Tetragonal CeAu4ZnGa from first principles

This crystal was built from CeAu4Zn2 (I4/mmm) by replacing 50% of the Zn by Ga in an ordered pattern.

The geometry is from PBEsol (VASP, 500 eV cutoff) under symmetry constraints. Values from the hybrid HISS (our DFT code) and the machine-learned potential MACE-MPA-0 follow a separate relaxation.

Computing times, on virtual CPUs of a shared AMD EPYC server
Method | k-points | One run
PBEsol (VASP) | 9×9×9 | not given
r2SCAN (VASP) | 9×9×9 | not given
HISS (our DFT code) | 7×7×7 | 11 min on 16 CPUs
MACE-MPA-0 | n/a | under 1 s on 1 CPU
One run is the wall time to compute the 7-atom cell from scratch, at fixed geometry with those k-points, plus any analysis of its bands, orbitals and charges, which differs between methods.

A machine-learned potential finds that this structure, once disturbed, distorts and gains at least 11 meV per atom. HISS tends to make a metal's bands too wide and its moments too large, so a GGA is often nearer to measurement. HISS is a doubly range-separated hybrid on PBE, with exact exchange only at middle range. The density of states is a broadened average over interpolated bands, and can be 20% or more from the value at the Fermi level itself. The spins were started parallel, and another order may lie lower.

{"space_group": "I-4m2 (No. 119)", "abc_angstrom": [6.924, 6.924, 5.299], "angles": [90, 90, 90], "sites": [["Ga", "2d", 0.5, 0, 0.25], ["Zn", "2c", 0, 0.5, 0.25], ["Ce", "2a", 0, 0, 0], ["Au", "8g", 0.3015, 0.3015, 0]]}

Property | PBEsol | HISS | MACE-MPA-0
Formation energy (eV/atom) | −0.467 | n/a | −0.450
Spin moment per atom (μB) | 0.08 | 0.15 | n/a
Volume per atom (Å³) | 18.15 | 19.02 | 19.31
Bulk modulus (GPa) | n/a | n/a | 98
Density of states within 0.4 eV of E_F (states/eV per atom) | 1.49 | 0.33 | n/a
Shear modulus (GPa) | n/a | n/a | 15

It has no band gap in PBEsol, and the states at the Fermi level are mainly Ce f. It has none in HISS either. LDA in our DFT code has no result, as its electronic state failed the program's own checks. r2SCAN in our DFT code has no result, as it didn't converge within the allowed steps.

At 0 K, PBEsol in the program GPAW finds it unstable, with imaginary vibration at the zone centre (down to 29i cm⁻¹).